Relaxed structures: BaIr2Ni

In BaIr2Ni, every Ir atom was replaced by Cu or Zn. Each began in the structure of BaIr2Ni, and the atoms and the lattice relaxed within its symmetry.

BaIr2Ni (R3m), relaxed in PBEsol (our DFT code):
{"group": "R3m", "cell": {"a": 4.313, "c": 16.408}, "sites": [["Ba", "3a", 0, 0, 0.9983], ["Ir", "3a", 0, 0, 0.4984], ["Ir", "3a", 0, 0, 0.8165], ["Ni", "3a", 0, 0, 0.175]]}

BaIr2Ni (R3m), relaxed in r2SCAN+SOC (our DFT code):
{"group": "R3m", "cell": {"a": 4.331, "c": 16.669}, "sites": [["Ba", "3a", 0, 0, 0.0016], ["Ir", "3a", 0, 0, 0.1833], ["Ir", "3a", 0, 0, 0.5021], ["Ni", "3a", 0, 0, 0.8248]]}

BaIr2Ni (R3m), relaxed in OFR2 (VASP):
{"group": "R3m", "cell": {"a": 4.319, "c": 16.444}, "sites": [["Ba", "3a", 0, 0, 0.9982], ["Ir", "3a", 0, 0, 0.4985], ["Ir", "3a", 0, 0, 0.8164], ["Ni", "3a", 0, 0, 0.1751]]}

BaIr2Ni (R3m), relaxed in HSEsol (our DFT code):
{"group": "R3m", "cell": {"a": 4.283, "c": 16.396}, "sites": [["Ba", "3a", 0, 0, 0.9978], ["Ir", "3a", 0, 0, 0.5006], ["Ir", "3a", 0, 0, 0.816], ["Ni", "3a", 0, 0, 0.1738]]}

BaIr2Ni (R3m), relaxed in HSE06 (our DFT code):
{"group": "R3m", "cell": {"a": 4.315, "c": 16.581}, "sites": [["Ba", "3a", 0, 0, 0.9978], ["Ir", "3a", 0, 0, 0.5005], ["Ir", "3a", 0, 0, 0.8161], ["Ni", "3a", 0, 0, 0.1739]]}

BaIr2Ni (R3m), relaxed in LDA (SIESTA):
{"group": "R3m", "cell": {"a": 4.269, "c": 16.068}, "sites": [["Ba", "3a", 0, 0, 0.9989], ["Ir", "3a", 0, 0, 0.496], ["Ir", "3a", 0, 0, 0.8137], ["Ni", "3a", 0, 0, 0.1796]]}

BaCu2Ni (R3m), relaxed in r2SCAN+SOC (our DFT code):
{"group": "R3m", "cell": {"a": 4.195, "c": 16.137}, "sites": [["Ba", "3a", 0, 0, 0.0029], ["Cu", "3a", 0, 0, 0.1866], ["Cu", "3a", 0, 0, 0.5007], ["Ni", "3a", 0, 0, 0.8216]]}

BaCu2Ni (R3m), relaxed in OFR2 (VASP):
{"group": "R3m", "cell": {"a": 4.171, "c": 15.933}, "sites": [["Ba", "3a", 0, 0, 0.003], ["Cu", "3a", 0, 0, 0.1875], ["Cu", "3a", 0, 0, 0.5006], ["Ni", "3a", 0, 0, 0.8208]]}

BaCu2Ni (R3m), relaxed in HSEsol (our DFT code):
{"group": "R3m", "cell": {"a": 4.201, "c": 15.798}, "sites": [["Ba", "3a", 0, 0, 0.9968], ["Cu", "3a", 0, 0, 0.5001], ["Cu", "3a", 0, 0, 0.8115], ["Ni", "3a", 0, 0, 0.1798]]}

BaCu2Ni (R3m), relaxed in HSE06 (our DFT code):
{"group": "R3m", "cell": {"a": 4.265, "c": 16.046}, "sites": [["Ba", "3a", 0, 0, 0.9967], ["Cu", "3a", 0, 0, 0.5003], ["Cu", "3a", 0, 0, 0.8114], ["Ni", "3a", 0, 0, 0.1799]]}

BaCu2Ni (R3m), relaxed in LDA (SIESTA):
{"group": "R3m", "cell": {"a": 4.097, "c": 15.644}, "sites": [["Ba", "3a", 0, 0, 0.9966], ["Cu", "3a", 0, 0, 0.4994], ["Cu", "3a", 0, 0, 0.8101], ["Ni", "3a", 0, 0, 0.1821]]}

BaZn2Ni (R3m), relaxed in PBEsol (our DFT code) (doubtful: two programs disagree under PBEsol):
{"group": "R3m", "cell": {"a": 4.27, "c": 16.526}, "sites": [["Ba", "3a", 0, 0, 0.9959], ["Ni", "3a", 0, 0, 0.1778], ["Zn", "3a", 0, 0, 0.5058], ["Zn", "3a", 0, 0, 0.8087]]}

BaZn2Ni (R3m), relaxed in r2SCAN+SOC (our DFT code):
{"group": "R3m", "cell": {"a": 4.298, "c": 16.866}, "sites": [["Ba", "3a", 0, 0, 0.0043], ["Ni", "3a", 0, 0, 0.8228], ["Zn", "3a", 0, 0, 0.1901], ["Zn", "3a", 0, 0, 0.4946]]}

BaZn2Ni (R3m), relaxed in OFR2 (VASP):
{"group": "R3m", "cell": {"a": 4.269, "c": 16.587}, "sites": [["Ba", "3a", 0, 0, 0.0043], ["Ni", "3a", 0, 0, 0.8217], ["Zn", "3a", 0, 0, 0.1917], ["Zn", "3a", 0, 0, 0.4941]]}

BaZn2Ni (R3m), relaxed in HSEsol (our DFT code):
{"group": "R3m", "cell": {"a": 4.303, "c": 16.589}, "sites": [["Ba", "3a", 0, 0, 0.997], ["Ni", "3a", 0, 0, 0.1759], ["Zn", "3a", 0, 0, 0.5053], ["Zn", "3a", 0, 0, 0.8101]]}

BaZn2Ni (R3m), relaxed in HSE06 (our DFT code):
{"group": "R3m", "cell": {"a": 4.364, "c": 16.856}, "sites": [["Ba", "3a", 0, 0, 0.0033], ["Ni", "3a", 0, 0, 0.8238], ["Zn", "3a", 0, 0, 0.1903], ["Zn", "3a", 0, 0, 0.4944]]}

BaZn2Ni (R3m), relaxed in LDA (SIESTA):
{"group": "R3m", "cell": {"a": 4.167, "c": 16.084}, "sites": [["Ba", "3a", 0, 0, 0.996], ["Ni", "3a", 0, 0, 0.1799], ["Zn", "3a", 0, 0, 0.5044], ["Zn", "3a", 0, 0, 0.8078]]}

BaCu2Ni (R3m), held on the lattice of BaIr2Ni, relaxed in r2SCAN (our DFT code):
{"group": "R3m", "cell": {"a": 4.331, "c": 16.657}, "sites": [["Ba", "3a", 0, 0, 0.9979], ["Cu", "3a", 0, 0, 0.4986], ["Cu", "3a", 0, 0, 0.8162], ["Ni", "3a", 0, 0, 0.1755]]}

BaCu2Ni (R3m), held on the lattice of BaIr2Ni, relaxed in PBEsol (our DFT code):
{"group": "R3m", "cell": {"a": 4.313, "c": 16.408}, "sites": [["Ba", "3a", 0, 0, 0.9982], ["Cu", "3a", 0, 0, 0.4983], ["Cu", "3a", 0, 0, 0.816], ["Ni", "3a", 0, 0, 0.1757]]}

BaCu2Ni (R3m), held on the lattice of BaIr2Ni, relaxed in r2SCAN+SOC (our DFT code):
{"group": "R3m", "cell": {"a": 4.331, "c": 16.67}, "sites": [["Ba", "3a", 0, 0, 0.0022], ["Cu", "3a", 0, 0, 0.1838], ["Cu", "3a", 0, 0, 0.5013], ["Ni", "3a", 0, 0, 0.8245]]}

BaCu2Ni (R3m), held on the lattice of BaIr2Ni, relaxed in HSEsol (our DFT code):
{"group": "R3m", "cell": {"a": 4.283, "c": 16.398}, "sites": [["Ba", "3a", 0, 0, 0.9974], ["Cu", "3a", 0, 0, 0.4998], ["Cu", "3a", 0, 0, 0.8141], ["Ni", "3a", 0, 0, 0.177]]}

BaCu2Ni (R3m), held on the lattice of BaIr2Ni, relaxed in HSE06 (our DFT code):
{"group": "R3m", "cell": {"a": 4.316, "c": 16.582}, "sites": [["Ba", "3a", 0, 0, 0.0032], ["Cu", "3a", 0, 0, 0.1868], ["Cu", "3a", 0, 0, 0.4997], ["Ni", "3a", 0, 0, 0.8221]]}

BaCu2Ni (R3m), held on the lattice of BaIr2Ni, relaxed in LDA (SIESTA):
{"group": "R3m", "cell": {"a": 4.269, "c": 16.077}, "sites": [["Ba", "3a", 0, 0, 0.9979], ["Cu", "3a", 0, 0, 0.4987], ["Cu", "3a", 0, 0, 0.8142], ["Ni", "3a", 0, 0, 0.1774]]}
